Relaxed structures: Mo2RuIr5Al4

A uniaxial stress strained Mo2RuIr5Al4 along [100]. Positive strain is tensile. Indices refer to the conventional cell of the ordered crystal (I4/mmm). On the tetragonal axes of the simpler crystal in which Ru and Ir aren't told apart, [100] is of the type <110>. The atoms and the rest of the lattice relaxed, so that the only stress is the imposed one.

Mo2RuIr5Al4 (I4/mmm), -1.6% uniaxial strain along [100], relaxed in r2SCAN:
{"group": "Immm", "cell": {"a": 4.019, "b": 4.101, "c": 19.956}, "sites": [["Al", "4i", 0, 0, 0.0764], ["Al", "4i", 0, 0, 0.4237], ["Ir", "2b", 0, 0.5, 0.5], ["Ir", "4j", 0, 0.5, 0.1565], ["Ir", "4j", 0, 0.5, 0.3431], ["Mo", "4i", 0, 0, 0.25], ["Ru", "2d", 0, 0.5, 0]]}

Mo2RuIr5Al4 (I4/mmm), -1.6% uniaxial strain along [100], relaxed in PBEsol:
{"group": "Immm", "cell": {"a": 4.002, "b": 4.082, "c": 19.981}, "sites": [["Al", "4i", 0, 0, 0.0768], ["Al", "4i", 0, 0, 0.4233], ["Ir", "2b", 0, 0.5, 0.5], ["Ir", "4j", 0, 0.5, 0.1573], ["Ir", "4j", 0, 0.5, 0.3421], ["Mo", "4i", 0, 0, 0.25], ["Ru", "2d", 0, 0.5, 0]]}

Mo2RuIr5Al4 (I4/mmm), -1.6% uniaxial strain along [100], relaxed in HSE06:
{"group": "Immm", "cell": {"a": 4.002, "b": 4.085, "c": 19.863}, "sites": [["Al", "4i", 0, 0, 0.0764], ["Al", "4i", 0, 0, 0.4237], ["Ir", "2b", 0, 0.5, 0.5], ["Ir", "4j", 0, 0.5, 0.1564], ["Ir", "4j", 0, 0.5, 0.3435], ["Mo", "4i", 0, 0, 0.25], ["Ru", "2d", 0, 0.5, 0]]}

Mo2RuIr5Al4 (I4/mmm), -0.8% uniaxial strain along [100], relaxed in r2SCAN:
{"group": "Immm", "cell": {"a": 4.052, "b": 4.093, "c": 19.898}, "sites": [["Al", "4i", 0, 0, 0.0764], ["Al", "4i", 0, 0, 0.4236], ["Ir", "2b", 0, 0.5, 0.5], ["Ir", "4j", 0, 0.5, 0.1565], ["Ir", "4j", 0, 0.5, 0.3432], ["Mo", "4i", 0, 0, 0.25], ["Ru", "2d", 0, 0.5, 0]]}

Mo2RuIr5Al4 (I4/mmm), -0.8% uniaxial strain along [100], relaxed in PBEsol:
{"group": "Immm", "cell": {"a": 4.035, "b": 4.075, "c": 19.915}, "sites": [["Al", "4i", 0, 0, 0.0767], ["Al", "4i", 0, 0, 0.4234], ["Ir", "2b", 0, 0.5, 0.5], ["Ir", "4j", 0, 0.5, 0.1572], ["Ir", "4j", 0, 0.5, 0.3423], ["Mo", "4i", 0, 0, 0.25], ["Ru", "2d", 0, 0.5, 0]]}

Mo2RuIr5Al4 (I4/mmm), -0.8% uniaxial strain along [100], relaxed in HSE06:
{"group": "Immm", "cell": {"a": 4.035, "b": 4.076, "c": 19.809}, "sites": [["Al", "4i", 0, 0, 0.0764], ["Al", "4i", 0, 0, 0.4237], ["Ir", "2b", 0, 0.5, 0.5], ["Ir", "4j", 0, 0.5, 0.1564], ["Ir", "4j", 0, 0.5, 0.3436], ["Mo", "4i", 0, 0, 0.25], ["Ru", "2d", 0, 0.5, 0]]}

Mo2RuIr5Al4 (I4/mmm), +0.8% uniaxial strain along [100], relaxed in r2SCAN:
{"group": "Immm", "cell": {"a": 4.077, "b": 4.117, "c": 19.794}, "sites": [["Al", "4i", 0, 0, 0.0764], ["Al", "4i", 0, 0, 0.4237], ["Ir", "2b", 0, 0.5, 0.5], ["Ir", "4j", 0, 0.5, 0.1564], ["Ir", "4j", 0, 0.5, 0.3435], ["Mo", "4i", 0, 0, 0.25], ["Ru", "2d", 0, 0.5, 0]]}

Mo2RuIr5Al4 (I4/mmm), +0.8% uniaxial strain along [100], relaxed in PBEsol:
{"group": "Immm", "cell": {"a": 4.061, "b": 4.1, "c": 19.795}, "sites": [["Al", "4i", 0, 0, 0.0766], ["Al", "4i", 0, 0, 0.4234], ["Ir", "2b", 0, 0.5, 0.5], ["Ir", "4j", 0, 0.5, 0.1571], ["Ir", "4j", 0, 0.5, 0.3426], ["Mo", "4i", 0, 0, 0.25], ["Ru", "2d", 0, 0.5, 0]]}

Mo2RuIr5Al4 (I4/mmm), +0.8% uniaxial strain along [100], relaxed in HSE06:
{"group": "Immm", "cell": {"a": 4.06, "b": 4.1, "c": 19.715}, "sites": [["Al", "4i", 0, 0, 0.0763], ["Al", "4i", 0, 0, 0.4237], ["Ir", "2b", 0, 0.5, 0.5], ["Ir", "4j", 0, 0.5, 0.1563], ["Ir", "4j", 0, 0.5, 0.3439], ["Mo", "4i", 0, 0, 0.25], ["Ru", "2d", 0, 0.5, 0]]}

Mo2RuIr5Al4 (I4/mmm), +1.6% uniaxial strain along [100], relaxed in r2SCAN:
{"group": "Immm", "cell": {"a": 4.069, "b": 4.15, "c": 19.75}, "sites": [["Al", "4i", 0, 0, 0.0764], ["Al", "4i", 0, 0, 0.4237], ["Ir", "2b", 0, 0.5, 0.5], ["Ir", "4j", 0, 0.5, 0.1563], ["Ir", "4j", 0, 0.5, 0.3436], ["Mo", "4i", 0, 0, 0.25], ["Ru", "2d", 0, 0.5, 0]]}

Mo2RuIr5Al4 (I4/mmm), +1.6% uniaxial strain along [100], relaxed in PBEsol:
{"group": "Immm", "cell": {"a": 4.054, "b": 4.133, "c": 19.741}, "sites": [["Al", "4i", 0, 0, 0.0766], ["Al", "4i", 0, 0, 0.4235], ["Ir", "2b", 0, 0.5, 0.5], ["Ir", "4j", 0, 0.5, 0.157], ["Ir", "4j", 0, 0.5, 0.3427], ["Mo", "4i", 0, 0, 0.25], ["Ru", "2d", 0, 0.5, 0]]}

Mo2RuIr5Al4 (I4/mmm), +1.6% uniaxial strain along [100], relaxed in HSE06:
{"group": "Immm", "cell": {"a": 4.052, "b": 4.133, "c": 19.672}, "sites": [["Al", "4i", 0, 0, 0.0764], ["Al", "4i", 0, 0, 0.4237], ["Ir", "2b", 0, 0.5, 0.5], ["Ir", "4j", 0, 0.5, 0.1562], ["Ir", "4j", 0, 0.5, 0.344], ["Mo", "4i", 0, 0, 0.25], ["Ru", "2d", 0, 0.5, 0]]}

Mo2RuIr5Al4 (I4/mmm), +1.6% uniaxial strain along [100], other dimensions held, relaxed in r2SCAN:
{"group": "Immm", "cell": {"a": 4.084, "b": 4.15, "c": 19.849}, "sites": [["Al", "4i", 0, 0, 0.0764], ["Al", "4i", 0, 0, 0.4236], ["Ir", "2b", 0, 0.5, 0.5], ["Ir", "4j", 0, 0.5, 0.1564], ["Ir", "4j", 0, 0.5, 0.3434], ["Mo", "4i", 0, 0, 0.25], ["Ru", "2d", 0, 0.5, 0]]}

Mo2RuIr5Al4 (I4/mmm), +1.6% uniaxial strain along [100], other dimensions held, relaxed in PBEsol:
{"group": "Immm", "cell": {"a": 4.068, "b": 4.133, "c": 19.853}, "sites": [["Al", "4i", 0, 0, 0.0766], ["Al", "4i", 0, 0, 0.4234], ["Ir", "2b", 0, 0.5, 0.5], ["Ir", "4j", 0, 0.5, 0.1572], ["Ir", "4j", 0, 0.5, 0.3425], ["Mo", "4i", 0, 0, 0.25], ["Ru", "2d", 0, 0.5, 0]]}

Mo2RuIr5Al4 (I4/mmm), +1.6% uniaxial strain along [100], other dimensions held, relaxed in HSE06:
{"group": "Immm", "cell": {"a": 4.068, "b": 4.133, "c": 19.762}, "sites": [["Al", "4i", 0, 0, 0.0764], ["Al", "4i", 0, 0, 0.4237], ["Ir", "2b", 0, 0.5, 0.5], ["Ir", "4j", 0, 0.5, 0.1563], ["Ir", "4j", 0, 0.5, 0.3438], ["Mo", "4i", 0, 0, 0.25], ["Ru", "2d", 0, 0.5, 0]]}
